Relaxed structures: HfZrSSe3

In HfZrSSe3, one Se atom in 12 (site 2 of 3) was replaced by P, Cl or As. All runs used one cell of 24 atoms, in which the atoms and the lattice relaxed.

P substituting for Se (site 2 of 3) in HfZrSSe3 (P2/m), 1 in 12, relaxed in r2SCAN+D3(BJ):
24
Lattice="-6.4602 3.73 0.0239 6.4602 3.73 -0.0239 0.0441 -3.73 -12.0857" pbc="T T T"
Se 1.126 -1.875 -10.512
Se -2.135 0 -10.546
Se 4.341 0 -10.531
Se 1.126 1.875 -10.512
Se -1.058 1.856 -7.616
Se 5.402 1.874 -7.64
S 2.188 0 -7.423
S 2.195 3.73 -7.434
Zr 0.033 0 -6.013
Hf -3.198 1.865 -6.023
Hf 3.262 1.865 -6.047
Zr 0.033 3.73 -6.041
S -2.134 0 -4.633
S -2.127 3.73 -4.643
Se -5.328 1.852 -4.417
Se 1.132 1.878 -4.441
Se -1.112 1.852 -1.597
Se -4.31 3.73 -1.57
Se -1.112 5.608 -1.597
P 2.151 3.73 -1.478
Zr 0.04 3.73 -0.051
Zr -0.01 0 -0.021
Hf 3.198 1.903 -0.047
Hf 3.198 5.557 -0.047

P substituting for Se (site 2 of 3) in HfZrSSe3 (P2/m), 1 in 12, relaxed in rVV10:
24
Lattice="-6.5285 3.7695 0.029 6.5285 3.7695 -0.029 0.0539 -3.7695 -12.1122" pbc="T T T"
Se 1.144 -1.895 -10.507
Se -2.148 0 -10.542
Se 4.398 0 -10.529
Se 1.144 1.895 -10.507
Se -1.061 1.875 -7.661
Se 5.467 1.895 -7.69
S 2.214 0 -7.456
S 2.221 3.769 -7.468
Hf 3.302 1.884 -6.065
Zr 0.039 3.769 -6.058
Zr 0.039 0 -6.026
Hf -3.227 1.885 -6.036
S -2.146 0 -4.629
S -2.139 3.769 -4.64
Se -5.379 1.87 -4.396
Se 1.15 1.9 -4.425
Se -1.124 1.872 -1.624
Se -4.36 3.769 -1.595
Se -1.124 5.667 -1.624
P 2.169 3.769 -1.498
Hf 3.228 1.928 -0.053
Zr 0.044 3.769 -0.054
Hf 3.228 5.611 -0.053
Zr -0.01 0 -0.018

Cl substituting for Se (site 2 of 3) in HfZrSSe3 (P2/m), 1 in 12, spin-polarized, relaxed in r2SCAN+D3(BJ):
24
Lattice="-6.4402 3.7201 0.0082 6.4402 3.7201 -0.0082 0.0148 -3.7201 -12.2669" pbc="T T T"
Zr -0.047 0 -12.259
Hf -3.188 -1.813 -12.242
Hf -3.188 1.813 -12.242
Se 1.104 -1.845 -10.703
Se -2.159 0 -10.653
Se 4.257 0 -10.715
Se 1.104 1.845 -10.703
Se -1.067 1.859 -7.734
Se 5.373 1.861 -7.742
S 2.175 0 -7.532
S 2.177 3.72 -7.536
Zr 0.02 0 -6.132
Hf -3.202 1.86 -6.134
Hf 3.238 1.86 -6.142
Zr 0.016 3.72 -6.137
S -2.143 0 -4.738
S -2.141 3.72 -4.742
Se -5.333 1.858 -4.526
Se 1.107 1.862 -4.534
Se -1.117 1.871 -1.607
Se -4.272 3.72 -1.591
Se -1.117 5.569 -1.607
Cl 2.168 3.72 -1.497
Zr 6.431 3.72 -0.022

Cl substituting for Se (site 2 of 3) in HfZrSSe3 (P2/m), 1 in 12, spin-polarized, relaxed in rVV10:
24
Lattice="-6.5105 3.759 0.0076 6.5105 3.759 -0.0076 0.014 -3.759 -12.2548" pbc="T T T"
Hf -3.224 -1.83 -12.23
Zr -0.051 0 -12.25
Hf -3.224 1.83 -12.23
Se 1.113 -1.863 -10.663
Se 4.304 0 -10.674
Se 1.113 1.863 -10.663
Se -2.182 0 -10.611
Se -1.075 1.879 -7.758
Se 5.435 1.88 -7.766
S 2.196 0 -7.541
S 2.199 3.759 -7.546
Zr 0.021 0 -6.124
Hf -3.237 1.879 -6.127
Hf 3.273 1.88 -6.135
Zr 0.016 3.759 -6.129
S -2.164 0 -4.715
S -2.162 3.759 -4.719
Se -5.394 1.878 -4.488
Se 1.116 1.882 -4.496
Se -1.129 1.89 -1.64
Se -4.322 3.759 -1.623
Se -1.129 5.628 -1.64
Cl 2.187 3.759 -1.521
Zr 6.5 3.759 -0.024

As substituting for Se (site 2 of 3) in HfZrSSe3 (P2/m), 1 in 12, relaxed in r2SCAN+D3(BJ):
24
Lattice="-6.4672 3.7354 0.0328 6.4672 3.7354 -0.0328 0.0607 -3.7354 -12.1129" pbc="T T T"
Se 4.357 0 -10.565
Se 1.147 -1.874 -10.539
Se -2.122 0 -10.549
Se 1.147 1.874 -10.539
Se 5.417 1.878 -7.66
Se -1.05 1.857 -7.627
S 2.205 3.735 -7.45
S 2.196 0 -7.437
Hf 3.274 1.866 -6.068
Zr 0.042 3.735 -6.058
Zr 0.039 0 -6.023
Hf -3.193 1.87 -6.035
S -2.118 3.735 -4.658
S -2.127 0 -4.646
Se 1.145 1.884 -4.458
Se -5.322 1.852 -4.425
Se -1.115 1.856 -1.584
Se -4.317 3.735 -1.555
As 2.149 3.735 -1.599
Se -1.115 5.615 -1.584
Hf 3.213 1.883 -0.03
Zr 0.019 3.735 -0.029
Zr 6.458 3.735 -0.046
Hf 3.213 5.588 -0.03

As substituting for Se (site 2 of 3) in HfZrSSe3 (P2/m), 1 in 12, relaxed in rVV10:
24
Lattice="-6.5365 3.7743 0.0299 6.5365 3.7743 -0.0299 0.0558 -3.7743 -12.1401" pbc="T T T"
Se 4.4 0 -10.557
Se 1.151 -1.894 -10.532
Se -2.149 0 -10.545
Se 1.151 1.894 -10.532
Se -1.061 1.875 -7.675
Se 5.475 1.899 -7.705
S 2.213 0 -7.469
S 2.223 3.774 -7.483
Hf -3.231 1.89 -6.054
Hf 3.305 1.884 -6.084
Zr 0.038 3.774 -6.077
Zr 0.034 0 -6.034
S -2.142 3.774 -4.658
S -2.152 0 -4.645
Se -5.384 1.869 -4.412
Se 1.152 1.906 -4.442
Se -1.124 1.876 -1.611
Se -4.364 3.774 -1.584
As 2.171 3.774 -1.633
Se -1.124 5.673 -1.611
Hf 3.247 1.904 -0.026
Zr 0.024 3.774 -0.026
Zr 6.528 3.774 -0.041
Hf 3.247 5.644 -0.026
